Relaxed structures: MgCN2

In MgCN2, a fraction x of the Mg atoms was replaced by Zn. Every composition used one cell of 12 atoms with 3 of these sites, and the atoms and the lattice relaxed.

Mg2ZnC3N6 (C2/m), relaxed in PBEsol (our DFT code):
{"group": "C2/m", "cell": {"a": 5.623, "b": 9.739, "c": 5.059, "beta": 111.65}, "sites": [["C", "2d", 0, 0.5, 0.5], ["C", "4h", 0, 0.1649, 0.5], ["Mg", "4g", 0, 0.3332, 0], ["N", "4i", 0.0889, 0.5, 0.7616], ["N", "8j", 0.087, 0.1656, 0.7616], ["Zn", "2a", 0, 0, 0]]}

Mg2ZnC3N6 (C2/m), relaxed in LDA (SIESTA):
{"group": "C2/m", "cell": {"a": 5.539, "b": 9.592, "c": 5.064, "beta": 111.42}, "sites": [["C", "2d", 0, 0.5, 0.5], ["C", "4h", 0, 0.1645, 0.5], ["Mg", "4g", 0, 0.3331, 0], ["N", "4i", 0.0903, 0.5, 0.7644], ["N", "8j", 0.0867, 0.1651, 0.7643], ["Zn", "2a", 0, 0, 0]]}

MgZn2C3N6 (C2/m), relaxed in PBEsol (our DFT code):
{"group": "C2/m", "cell": {"a": 5.601, "b": 9.701, "c": 5.041, "beta": 111.68}, "sites": [["C", "2d", 0, 0.5, 0.5], ["C", "4h", 0, 0.1686, 0.5], ["Mg", "2a", 0, 0, 0], ["N", "4i", 0.086, 0.5, 0.7628], ["N", "8j", 0.0888, 0.1681, 0.7628], ["Zn", "4g", 0, 0.3335, 0]]}

MgZn2C3N6 (C2/m), relaxed in LDA (SIESTA):
{"group": "C2/m", "cell": {"a": 5.508, "b": 9.537, "c": 5.042, "beta": 111.36}, "sites": [["C", "2d", 0, 0.5, 0.5], ["C", "4h", 0, 0.169, 0.5], ["Mg", "2a", 0, 0, 0], ["N", "4i", 0.0854, 0.5, 0.7655], ["N", "8j", 0.0898, 0.1685, 0.7656], ["Zn", "4g", 0, 0.3335, 0]]}
